Relaxed structures: In

The outermost plane of In on both faces of a (110) film of In was replaced by Li, Ag or Au. The film has 4 atoms in its cell. They relaxed, at the in-plane lattice that an earlier step gave it.

A (110) film of In, about 10 Å thick, relaxed in PBEsol (Quantum ESPRESSO):
4
Lattice="3.2089 0 0 -1.0696 3.0254 0 0 0 20.8611" pbc="T T F"
In 1.07 1.513 6.528
In 0 0 9.149
In 1.07 1.513 11.712
In 0 0 14.333

A (110) film of In, about 10 Å thick, with Li for the outermost In, relaxed in PBEsol (Quantum ESPRESSO):
4
Lattice="3.2089 0 0 -1.0696 3.0254 0 0 0 20.7627" pbc="T T F"
Li 1.07 1.513 7.098
In 0 0 9.181
In 1.07 1.513 11.582
Li 0 0 13.665

A (110) film of In, about 10 Å thick, with Ag for the outermost In, relaxed in PBEsol (Quantum ESPRESSO):
4
Lattice="3.2089 0 0 -1.0696 3.0254 0 0 0 20.7627" pbc="T T F"
Ag 1.07 1.513 6.985
In 0 0 9.086
In 1.07 1.513 11.676
Ag 0 0 13.778

A (110) film of In, about 10 Å thick, with Au for the outermost In, relaxed in PBEsol (Quantum ESPRESSO):
4
Lattice="3.2089 0 0 -1.0696 3.0254 0 0 0 20.7627" pbc="T T F"
Au 1.07 1.513 7.037
In 0 0 9.044
In 1.07 1.513 11.719
Au 0 0 13.725
